Ag7AuSn2Sb2 (Fmm2)

This crystal was modelled from Ag4SnSb (Pm) by replacing 12.5% of the Ag by Au in an ordered pattern.

Our DFT code relaxed the cell in r2SCAN, with our DFT code's soft PAW datasets, plane waves to 500 eV, Gaussian smearing of 0.1 eV. A copy was also relaxed with PBEsol (our DFT code) and the machine-learned potential PET-MAD-S 1.6.

Computing times, on virtual CPUs of a shared AMD EPYC server
Method | k-points | One run
r2SCAN (our DFT code) | 6×6×6 | 3.4 min on 1 CPU
PBEsol (our DFT code) | 6×6×6 | 2 min on 1 CPU
TPSS (VASP) | 6×6×6 | not given
rMS-RPBEl (VASP) | 6×6×6 | not given
PET-MAD-S 1.6 | n/a | under 1 s on 1 CPU
One run is the wall time to compute the 12-atom cell from scratch, at fixed geometry with those k-points, plus any analysis of its bands, orbitals and charges, which differs between methods.

The density of states is a broadened average over interpolated bands, and can be 20% or more from the value at the Fermi level itself.

Property | r2SCAN | PBEsol | PET-MAD-S 1.6
Formation energy (eV/atom) | 0.046 | −0.007 | 0.074
Volume per atom (Å³) | 20.81 | 20.05 | 20.86
Bulk modulus (GPa) | n/a | 90 | 75
Density of states within 0.4 eV of E_F (states/eV per atom) | 0.31 | 0.31 | n/a
Shear modulus (GPa) | n/a | 15 | 13
Debye temperature from elasticity (K) | n/a | 155 | 146

It has no band gap in r2SCAN, and the states at the Fermi level are mainly Sb p and Sn p.

At 0 K, r2SCAN finds no imaginary vibration at the zone centre. In r2SCAN it is unstable against its elements.

The crystal is orthorhombic, Fmm2 (No. 42), with a = 8.525 Å, b = 8.554 Å, c = 13.697 Å. Its sites are Au 4a (0, 0, 0.9975); Ag 4a (0, 0, 0.4998), 8d (0.251, 0, 0.1450), 8c (0, 0.245, 0.3561), 8b (1/4, 1/4, 0.4996); Sn 8d (0.254, 0, 0.3494); Sb 8c (0, 0.249, 0.1502).